Relaxed structures: RhSi

The outermost plane of Rh on both faces of a (010) film of RhSi was replaced by Co, Ni or Ir. The film has 16 atoms in its cell. They relaxed, at the in-plane lattice that an earlier step gave it.

A (010) film of RhSi, about 9 Å thick, relaxed in PBE (VASP):
16
Lattice="4.6072 -0.0004 0 -2.2117 5.0757 0 0 0 20.8734" pbc="T T F"
Rh 2.239 2.118 6.688
Si 1.282 4.39 6.68
Si -0.019 2.167 7.386
Rh -1.007 4.532 7.414
Rh 3.521 0.515 8.84
Si 2.338 2.943 8.866
Si 1.16 0.325 9.698
Rh 0.068 3.099 9.766
Rh 2.328 1.976 11.108
Si 1.235 4.75 11.176
Si 0.058 2.133 12.007
Rh -1.125 4.56 12.033
Rh 3.403 0.543 13.459
Si 2.414 2.908 13.487
Si 1.114 0.685 14.193
Rh 0.156 2.958 14.186

A (010) film of RhSi, about 9 Å thick, with Co for the outermost Rh, relaxed in PBE (VASP):
16
Lattice="4.6072 -0.0004 0 -2.2117 5.0757 0 0 0 20.509" pbc="T T F"
Si 1.297 4.238 6.545
Co 2.241 2.126 6.692
Si -0.012 2.116 7.162
Rh -0.996 4.538 7.198
Rh 3.527 0.493 8.644
Si 2.337 2.958 8.713
Si 1.169 0.333 9.497
Rh 0.051 3.108 9.588
Rh 2.344 1.967 10.921
Si 1.227 4.742 11.012
Si 0.059 2.117 11.796
Rh -1.132 4.582 11.865
Rh 3.391 0.538 13.311
Si 2.407 2.959 13.347
Co 0.154 2.949 13.817
Si 1.098 0.837 13.964

A (010) film of RhSi, about 9 Å thick, with Ni for the outermost Rh, relaxed in PBE (VASP):
16
Lattice="4.6072 -0.0004 0 -2.2117 5.0757 0 0 0 20.509" pbc="T T F"
Si 1.285 4.278 6.526
Ni 2.273 2.132 6.699
Si 0.015 2.137 7.181
Rh -1.003 4.51 7.199
Rh 3.534 0.506 8.633
Si 2.334 3.027 8.746
Si 1.176 0.329 9.5
Rh 0.054 3.114 9.6
Rh 2.342 1.962 10.909
Si 1.22 4.746 11.009
Si 0.062 2.048 11.763
Rh -1.138 4.57 11.876
Rh 3.398 0.565 13.31
Si 2.38 2.938 13.328
Ni 0.122 2.943 13.81
Si 1.11 0.798 13.983

A (010) film of RhSi, about 9 Å thick, with Ir for the outermost Rh, relaxed in PBE (VASP):
16
Lattice="4.6072 -0.0004 0 -2.2117 5.0757 0 0 0 20.509" pbc="T T F"
Si 1.318 4.389 6.441
Ir 2.234 2.153 6.572
Si -0.035 2.168 7.218
Rh -0.959 4.579 7.164
Rh 3.569 0.455 8.655
Si 2.318 3.071 8.724
Si 1.204 0.334 9.489
Rh 0.033 3.098 9.598
Rh 2.362 1.977 10.911
Si 1.191 4.741 11.02
Si 0.077 2.004 11.785
Rh -1.173 4.62 11.854
Rh 3.355 0.496 13.345
Si 2.431 2.907 13.291
Ir 0.161 2.922 13.937
Si 1.077 0.687 14.068
